Relaxed structures: InAl3P3Bi

Hydrostatic pressure was applied to InAl3P3Bi. The atoms and the lattice relaxed at each pressure.

InAl3P3Bi (P3m1), relaxed in N12 (VASP):
{"group": "P3m1", "cell": {"a": 4.031, "c": 13.378}, "sites": [["Al", "1a", 0, 0, 0.7234], ["Al", "1c", "2/3", "1/3", 0.0192], ["Al", "1c", "2/3", "1/3", 0.4999], ["Bi", "1a", 0, 0, 0.9281], ["In", "1a", 0, 0, 0.2604], ["P", "1a", 0, 0, 0.4502], ["P", "1c", "2/3", "1/3", 0.1927], ["P", "1c", "2/3", "1/3", 0.6762]]}

InAl3P3Bi (P3m1), relaxed in r2SCAN+D3(BJ) (our DFT code):
{"group": "P3m1", "cell": {"a": 4.062, "c": 13.456}, "sites": [["Al", "1a", 0, 0, 0.7283], ["Al", "1c", "2/3", "1/3", 0.0159], ["Al", "1c", "2/3", "1/3", 0.5006], ["Bi", "1a", 0, 0, 0.9296], ["In", "1a", 0, 0, 0.2586], ["P", "1a", 0, 0, 0.4488], ["P", "1c", "2/3", "1/3", 0.1906], ["P", "1c", "2/3", "1/3", 0.6775]]}

InAl3P3Bi (P3m1), relaxed in HSEsol (our DFT code):
{"group": "P3m1", "cell": {"a": 4.054, "c": 13.398}, "sites": [["Al", "1a", 0, 0, 0.7288], ["Al", "1c", "2/3", "1/3", 0.0156], ["Al", "1c", "2/3", "1/3", 0.5002], ["Bi", "1a", 0, 0, 0.9301], ["In", "1a", 0, 0, 0.2581], ["P", "1a", 0, 0, 0.4482], ["P", "1c", "2/3", "1/3", 0.1912], ["P", "1c", "2/3", "1/3", 0.6777]]}

InAl3P3Bi (P3m1), at 1.5 GPa, relaxed in r2SCAN (our DFT code):
{"group": "P3m1", "cell": {"a": 4.053, "c": 13.427}, "sites": [["Al", "1a", 0, 0, 0.7283], ["Al", "1c", "2/3", "1/3", 0.0159], ["Al", "1c", "2/3", "1/3", 0.5006], ["Bi", "1a", 0, 0, 0.9295], ["In", "1a", 0, 0, 0.2587], ["P", "1a", 0, 0, 0.4488], ["P", "1c", "2/3", "1/3", 0.1906], ["P", "1c", "2/3", "1/3", 0.6776]]}

InAl3P3Bi (P3m1), at 1.5 GPa, relaxed in PBEsol (our DFT code):
{"group": "P3m1", "cell": {"a": 4.035, "c": 13.394}, "sites": [["Al", "1a", 0, 0, 0.7252], ["Al", "1c", "2/3", "1/3", 0.0177], ["Al", "1c", "2/3", "1/3", 0.5], ["Bi", "1a", 0, 0, 0.9277], ["In", "1a", 0, 0, 0.2604], ["P", "1a", 0, 0, 0.4498], ["P", "1c", "2/3", "1/3", 0.1922], ["P", "1c", "2/3", "1/3", 0.6771]]}

InAl3P3Bi (P3m1), at 1.5 GPa, relaxed in N12 (VASP):
{"group": "P3m1", "cell": {"a": 4.002, "c": 13.292}, "sites": [["Al", "1a", 0, 0, 0.7227], ["Al", "1c", "2/3", "1/3", 0.0191], ["Al", "1c", "2/3", "1/3", 0.5], ["Bi", "1a", 0, 0, 0.9271], ["In", "1a", 0, 0, 0.2611], ["P", "1a", 0, 0, 0.4508], ["P", "1c", "2/3", "1/3", 0.1927], ["P", "1c", "2/3", "1/3", 0.6764]]}

InAl3P3Bi (P3m1), at 1.5 GPa, relaxed in LDA (GPAW):
{"group": "P3m1", "cell": {"a": 4.005, "c": 13.29}, "sites": [["Al", "1a", 0, 0, 0.7261], ["Al", "1c", "2/3", "1/3", 0.0173], ["Al", "1c", "2/3", "1/3", 0.4998], ["Bi", "1a", 0, 0, 0.9281], ["In", "1a", 0, 0, 0.2601], ["P", "1a", 0, 0, 0.4492], ["P", "1c", "2/3", "1/3", 0.1922], ["P", "1c", "2/3", "1/3", 0.6772]]}

InAl3P3Bi (P3m1), at 1.5 GPa, relaxed in r2SCAN+D3(BJ) (our DFT code):
{"group": "P3m1", "cell": {"a": 4.033, "c": 13.375}, "sites": [["Al", "1a", 0, 0, 0.728], ["Al", "1c", "2/3", "1/3", 0.016], ["Al", "1c", "2/3", "1/3", 0.5006], ["Bi", "1a", 0, 0, 0.929], ["In", "1a", 0, 0, 0.259], ["P", "1a", 0, 0, 0.4491], ["P", "1c", "2/3", "1/3", 0.1906], ["P", "1c", "2/3", "1/3", 0.6776]]}

InAl3P3Bi (P3m1), at 1.5 GPa, relaxed in HSE06 (our DFT code):
{"group": "P3m1", "cell": {"a": 4.052, "c": 13.396}, "sites": [["Al", "1a", 0, 0, 0.7285], ["Al", "1c", "2/3", "1/3", 0.0155], ["Al", "1c", "2/3", "1/3", 0.5006], ["Bi", "1a", 0, 0, 0.9298], ["In", "1a", 0, 0, 0.2583], ["P", "1a", 0, 0, 0.4488], ["P", "1c", "2/3", "1/3", 0.1908], ["P", "1c", "2/3", "1/3", 0.6778]]}

InAl3P3Bi (P3m1), at 3 GPa, relaxed in r2SCAN (our DFT code):
{"group": "P3m1", "cell": {"a": 4.026, "c": 13.35}, "sites": [["Al", "1a", 0, 0, 0.728], ["Al", "1c", "2/3", "1/3", 0.016], ["Al", "1c", "2/3", "1/3", 0.5006], ["Bi", "1a", 0, 0, 0.9289], ["In", "1a", 0, 0, 0.2591], ["P", "1a", 0, 0, 0.4491], ["P", "1c", "2/3", "1/3", 0.1906], ["P", "1c", "2/3", "1/3", 0.6777]]}

InAl3P3Bi (P3m1), at 3 GPa, relaxed in PBEsol (our DFT code):
{"group": "P3m1", "cell": {"a": 4.005, "c": 13.317}, "sites": [["Al", "1a", 0, 0, 0.7246], ["Al", "1c", "2/3", "1/3", 0.0179], ["Al", "1c", "2/3", "1/3", 0.5001], ["Bi", "1a", 0, 0, 0.9269], ["In", "1a", 0, 0, 0.261], ["P", "1a", 0, 0, 0.4502], ["P", "1c", "2/3", "1/3", 0.1922], ["P", "1c", "2/3", "1/3", 0.6772]]}

InAl3P3Bi (P3m1), at 3 GPa, relaxed in N12 (VASP):
{"group": "P3m1", "cell": {"a": 3.975, "c": 13.213}, "sites": [["Al", "1a", 0, 0, 0.7221], ["Al", "1c", "2/3", "1/3", 0.0191], ["Al", "1c", "2/3", "1/3", 0.5002], ["Bi", "1a", 0, 0, 0.9262], ["In", "1a", 0, 0, 0.2617], ["P", "1a", 0, 0, 0.4513], ["P", "1c", "2/3", "1/3", 0.1927], ["P", "1c", "2/3", "1/3", 0.6767]]}

InAl3P3Bi (P3m1), at 3 GPa, relaxed in LDA (GPAW):
{"group": "P3m1", "cell": {"a": 3.978, "c": 13.217}, "sites": [["Al", "1a", 0, 0, 0.7256], ["Al", "1c", "2/3", "1/3", 0.0175], ["Al", "1c", "2/3", "1/3", 0.4999], ["Bi", "1a", 0, 0, 0.9273], ["In", "1a", 0, 0, 0.2606], ["P", "1a", 0, 0, 0.4496], ["P", "1c", "2/3", "1/3", 0.1923], ["P", "1c", "2/3", "1/3", 0.6773]]}

InAl3P3Bi (P3m1), at 3 GPa, relaxed in r2SCAN+D3(BJ) (our DFT code):
{"group": "P3m1", "cell": {"a": 4.007, "c": 13.301}, "sites": [["Al", "1a", 0, 0, 0.7276], ["Al", "1c", "2/3", "1/3", 0.0162], ["Al", "1c", "2/3", "1/3", 0.5006], ["Bi", "1a", 0, 0, 0.9284], ["In", "1a", 0, 0, 0.2595], ["P", "1a", 0, 0, 0.4494], ["P", "1c", "2/3", "1/3", 0.1907], ["P", "1c", "2/3", "1/3", 0.6777]]}

InAl3P3Bi (P3m1), at 3 GPa, relaxed in HSE06 (our DFT code):
{"group": "P3m1", "cell": {"a": 4.025, "c": 13.318}, "sites": [["Al", "1a", 0, 0, 0.7283], ["Al", "1c", "2/3", "1/3", 0.0155], ["Al", "1c", "2/3", "1/3", 0.5006], ["Bi", "1a", 0, 0, 0.9292], ["In", "1a", 0, 0, 0.2586], ["P", "1a", 0, 0, 0.449], ["P", "1c", "2/3", "1/3", 0.1908], ["P", "1c", "2/3", "1/3", 0.6779]]}

InAl3P3Bi (P3m1), at 4.5 GPa, relaxed in r2SCAN (our DFT code):
{"group": "P3m1", "cell": {"a": 4.0, "c": 13.28}, "sites": [["Al", "1a", 0, 0, 0.7276], ["Al", "1c", "2/3", "1/3", 0.0161], ["Al", "1c", "2/3", "1/3", 0.5006], ["Bi", "1a", 0, 0, 0.9283], ["In", "1a", 0, 0, 0.2595], ["P", "1a", 0, 0, 0.4494], ["P", "1c", "2/3", "1/3", 0.1906], ["P", "1c", "2/3", "1/3", 0.6778]]}

InAl3P3Bi (P3m1), at 4.5 GPa, relaxed in PBEsol (our DFT code):
{"group": "P3m1", "cell": {"a": 3.979, "c": 13.246}, "sites": [["Al", "1a", 0, 0, 0.7241], ["Al", "1c", "2/3", "1/3", 0.018], ["Al", "1c", "2/3", "1/3", 0.5001], ["Bi", "1a", 0, 0, 0.9261], ["In", "1a", 0, 0, 0.2615], ["P", "1a", 0, 0, 0.4506], ["P", "1c", "2/3", "1/3", 0.1923], ["P", "1c", "2/3", "1/3", 0.6773]]}

InAl3P3Bi (P3m1), at 4.5 GPa, relaxed in N12 (VASP):
{"group": "P3m1", "cell": {"a": 3.95, "c": 13.14}, "sites": [["Al", "1a", 0, 0, 0.7216], ["Al", "1c", "2/3", "1/3", 0.0191], ["Al", "1c", "2/3", "1/3", 0.5003], ["Bi", "1a", 0, 0, 0.9254], ["In", "1a", 0, 0, 0.2621], ["P", "1a", 0, 0, 0.4518], ["P", "1c", "2/3", "1/3", 0.1927], ["P", "1c", "2/3", "1/3", 0.677]]}

InAl3P3Bi (P3m1), at 4.5 GPa, relaxed in LDA (GPAW):
{"group": "P3m1", "cell": {"a": 3.953, "c": 13.148}, "sites": [["Al", "1a", 0, 0, 0.7251], ["Al", "1c", "2/3", "1/3", 0.0176], ["Al", "1c", "2/3", "1/3", 0.4999], ["Bi", "1a", 0, 0, 0.9266], ["In", "1a", 0, 0, 0.2611], ["P", "1a", 0, 0, 0.4499], ["P", "1c", "2/3", "1/3", 0.1923], ["P", "1c", "2/3", "1/3", 0.6774]]}

InAl3P3Bi (P3m1), at 4.5 GPa, relaxed in r2SCAN+D3(BJ) (our DFT code):
{"group": "P3m1", "cell": {"a": 3.982, "c": 13.232}, "sites": [["Al", "1a", 0, 0, 0.7272], ["Al", "1c", "2/3", "1/3", 0.0163], ["Al", "1c", "2/3", "1/3", 0.5006], ["Bi", "1a", 0, 0, 0.9278], ["In", "1a", 0, 0, 0.2599], ["P", "1a", 0, 0, 0.4497], ["P", "1c", "2/3", "1/3", 0.1907], ["P", "1c", "2/3", "1/3", 0.6778]]}

InAl3P3Bi (P3m1), at 4.5 GPa, relaxed in HSE06 (our DFT code):
{"group": "P3m1", "cell": {"a": 4.001, "c": 13.247}, "sites": [["Al", "1a", 0, 0, 0.7281], ["Al", "1c", "2/3", "1/3", 0.0156], ["Al", "1c", "2/3", "1/3", 0.5006], ["Bi", "1a", 0, 0, 0.9287], ["In", "1a", 0, 0, 0.259], ["P", "1a", 0, 0, 0.4493], ["P", "1c", "2/3", "1/3", 0.1908], ["P", "1c", "2/3", "1/3", 0.678]]}

InAl3P3Bi (P3m1), at 4.5 GPa, relaxed in HSEsol (our DFT code):
{"group": "P3m1", "cell": {"a": 3.978, "c": 13.176}, "sites": [["Al", "1a", 0, 0, 0.728], ["Al", "1c", "2/3", "1/3", 0.0158], ["Al", "1c", "2/3", "1/3", 0.5003], ["Bi", "1a", 0, 0, 0.9285], ["In", "1a", 0, 0, 0.2591], ["P", "1a", 0, 0, 0.449], ["P", "1c", "2/3", "1/3", 0.1912], ["P", "1c", "2/3", "1/3", 0.678]]}
